Crystal record: NbMo3As4 (Pm)

The starting structure is that of MoAs (Pnma), with 1/4 of the Mo replaced by Nb in one ordered arrangement.

The DFT code relaxed the cell in PBEsol, with the DFT code's soft PAW datasets, plane waves to 420 eV, Gaussian smearing of 0.1 eV. A copy was also relaxed with the machine-learned potential PET-MAD-S 1.6.

Computing times, on virtual CPUs of a shared Intel Xeon (Granite Rapids) server
Method | k-points | One run
PBEsol | 6×10×6 | 3.1 min on 2 CPUs
PET-MAD-S 1.6 | n/a | under 1 s on 1 CPU
One run is the wall time to compute the 8-atom cell from scratch, at fixed geometry with those k-points, plus any analysis of its bands, orbitals and charges, which differs between methods.

The density of states is a broadened average over interpolated bands, and can be 20% or more from the value at the Fermi level itself. The k-mesh alone can make changes of about 3% in the density of states, so its trend here is hardly resolved.

Property | PBEsol | PET-MAD-S 1.6
Formation energy (eV/atom) | −0.383 | −0.383
Volume per atom (Å³) | 16.26 | 16.75
Bulk modulus (GPa) | n/a | 146
Density of states at E_F (states/eV per atom) | 0.59 | n/a

It has no band gap in PBEsol, and the states at the Fermi level are mainly Mo d.

At 0 K, PET-MAD-S 1.6 finds no imaginary vibration in a supercell of 16 atoms.

The crystal is monoclinic (Pm). Its primitive cell in fractional coordinates:
a, b, c = 5.987, 3.378, 6.431 Å; α, β, γ = 90°, 90.2°, 90°
As 0.6929 0 0.0648
As 0.3107 0.5 0.9277
As 0.1795 0 0.4367
As 0.8122 0.5 0.5724
Nb 0.4872 0.5 0.3149
Mo 0.5122 0 0.6813
Mo 0.014 0 0.8173
Mo 0.9913 0.5 0.185